Relaxed structures: BaPtAl

Superlattices of BaPtAl and SrPtAl were built with (10-10) interfaces. Each has n planes of Ba and then n of Sr, and n was varied. Each stands free: its atoms and lattice relaxed, so the two kinds of layer share one in-plane lattice. The two pure crystals are given unstrained, in the same structure.

BaPtAl (P-6m2), relaxed in PBEsol (VASP):
{"group": "P-6m2", "cell": {"a": 4.319, "c": 4.93}, "sites": [["Al", "1f", "2/3", "1/3", 0.5], ["Ba", "1a", 0, 0, 0], ["Pt", "1d", "1/3", "2/3", 0.5]]}

BaSrPt2Al2 (Pmm2), 2 + 2 superlattice, relaxed in PBEsol (VASP) (doubtful: the k-mesh, or the interpolation on it, may be too coarse):
{"group": "Pmm2", "cell": {"a": 4.165, "b": 4.807, "c": 15.266}, "sites": [["Al", "1b", 0, 0.5, 0.1658], ["Al", "1b", 0, 0.5, 0.6678], ["Al", "1d", 0.5, 0.5, 0.4119], ["Al", "1d", 0.5, 0.5, 0.9216], ["Ba", "1a", 0, 0, 0.5009], ["Ba", "1c", 0.5, 0, 0.7568], ["Pt", "1b", 0, 0.5, 0.3264], ["Pt", "1b", 0, 0.5, 0.8334], ["Pt", "1d", 0.5, 0.5, 0.082], ["Pt", "1d", 0.5, 0.5, 0.5779], ["Sr", "1a", 0, 0, 0.006], ["Sr", "1c", 0.5, 0, 0.2495]]}
